Relaxed structures: TiZrPtS6

Hydrostatic pressure was applied to TiZrPtS6. The atoms and the lattice relaxed at each pressure.

TiZrPtS6 (P3m1), relaxed in r2SCAN+D3(BJ) (VASP):
{"group": "P3m1", "cell": {"a": 3.543, "c": 16.696}, "sites": [["Pt", "1a", 0, 0, 0.0039], ["S", "1b", "1/3", "2/3", 0.0773], ["S", "1b", "1/3", "2/3", 0.4066], ["S", "1b", "1/3", "2/3", 0.7602], ["S", "1c", "2/3", "1/3", 0.245], ["S", "1c", "2/3", "1/3", 0.5806], ["S", "1c", "2/3", "1/3", 0.9303], ["Ti", "1a", 0, 0, 0.3259], ["Zr", "1a", 0, 0, 0.6703]]}

TiZrPtS6 (P3m1), at 1 GPa, relaxed in r2SCAN+D3(BJ) (VASP):
{"group": "P3m1", "cell": {"a": 3.532, "c": 16.373}, "sites": [["Pt", "1a", 0, 0, 0.0039], ["S", "1b", "1/3", "2/3", 0.0789], ["S", "1b", "1/3", "2/3", 0.4079], ["S", "1b", "1/3", "2/3", 0.7622], ["S", "1c", "2/3", "1/3", 0.2431], ["S", "1c", "2/3", "1/3", 0.5789], ["S", "1c", "2/3", "1/3", 0.9288], ["Ti", "1a", 0, 0, 0.3256], ["Zr", "1a", 0, 0, 0.6705]]}

TiZrPtS6 (P3m1), at 1 GPa, relaxed in rev-vdW-DF2 (VASP):
{"group": "P3m1", "cell": {"a": 3.532, "c": 16.195}, "sites": [["Pt", "1a", 0, 0, 0.0044], ["S", "1b", "1/3", "2/3", 0.0812], ["S", "1b", "1/3", "2/3", 0.4089], ["S", "1b", "1/3", "2/3", 0.7645], ["S", "1c", "2/3", "1/3", 0.2406], ["S", "1c", "2/3", "1/3", 0.5773], ["S", "1c", "2/3", "1/3", 0.9273], ["Ti", "1a", 0, 0, 0.3251], ["Zr", "1a", 0, 0, 0.6707]]}

TiZrPtS6 (P3m1), at 2 GPa, relaxed in r2SCAN+D3(BJ) (VASP):
{"group": "P3m1", "cell": {"a": 3.521, "c": 16.129}, "sites": [["Pt", "1a", 0, 0, 0.004], ["S", "1b", "1/3", "2/3", 0.0802], ["S", "1b", "1/3", "2/3", 0.4089], ["S", "1b", "1/3", "2/3", 0.7638], ["S", "1c", "2/3", "1/3", 0.2417], ["S", "1c", "2/3", "1/3", 0.5776], ["S", "1c", "2/3", "1/3", 0.9277], ["Ti", "1a", 0, 0, 0.3255], ["Zr", "1a", 0, 0, 0.6706]]}

TiZrPtS6 (P3m1), at 2 GPa, relaxed in rev-vdW-DF2 (VASP):
{"group": "P3m1", "cell": {"a": 3.52, "c": 15.958}, "sites": [["Pt", "1a", 0, 0, 0.0045], ["S", "1b", "1/3", "2/3", 0.0826], ["S", "1b", "1/3", "2/3", 0.4099], ["S", "1b", "1/3", "2/3", 0.7662], ["S", "1c", "2/3", "1/3", 0.239], ["S", "1c", "2/3", "1/3", 0.5759], ["S", "1c", "2/3", "1/3", 0.9262], ["Ti", "1a", 0, 0, 0.3249], ["Zr", "1a", 0, 0, 0.6708]]}

TiZrPtS6 (P3m1), at 3 GPa, relaxed in r2SCAN+D3(BJ) (VASP):
{"group": "P3m1", "cell": {"a": 3.511, "c": 15.93}, "sites": [["Pt", "1a", 0, 0, 0.0041], ["S", "1b", "1/3", "2/3", 0.0813], ["S", "1b", "1/3", "2/3", 0.4098], ["S", "1b", "1/3", "2/3", 0.7652], ["S", "1c", "2/3", "1/3", 0.2404], ["S", "1c", "2/3", "1/3", 0.5764], ["S", "1c", "2/3", "1/3", 0.9268], ["Ti", "1a", 0, 0, 0.3253], ["Zr", "1a", 0, 0, 0.6707]]}

TiZrPtS6 (P3m1), at 3 GPa, relaxed in rev-vdW-DF2 (VASP):
{"group": "P3m1", "cell": {"a": 3.509, "c": 15.775}, "sites": [["Pt", "1a", 0, 0, 0.0046], ["S", "1b", "1/3", "2/3", 0.0837], ["S", "1b", "1/3", "2/3", 0.4108], ["S", "1b", "1/3", "2/3", 0.7676], ["S", "1c", "2/3", "1/3", 0.2377], ["S", "1c", "2/3", "1/3", 0.5747], ["S", "1c", "2/3", "1/3", 0.9252], ["Ti", "1a", 0, 0, 0.3248], ["Zr", "1a", 0, 0, 0.6709]]}
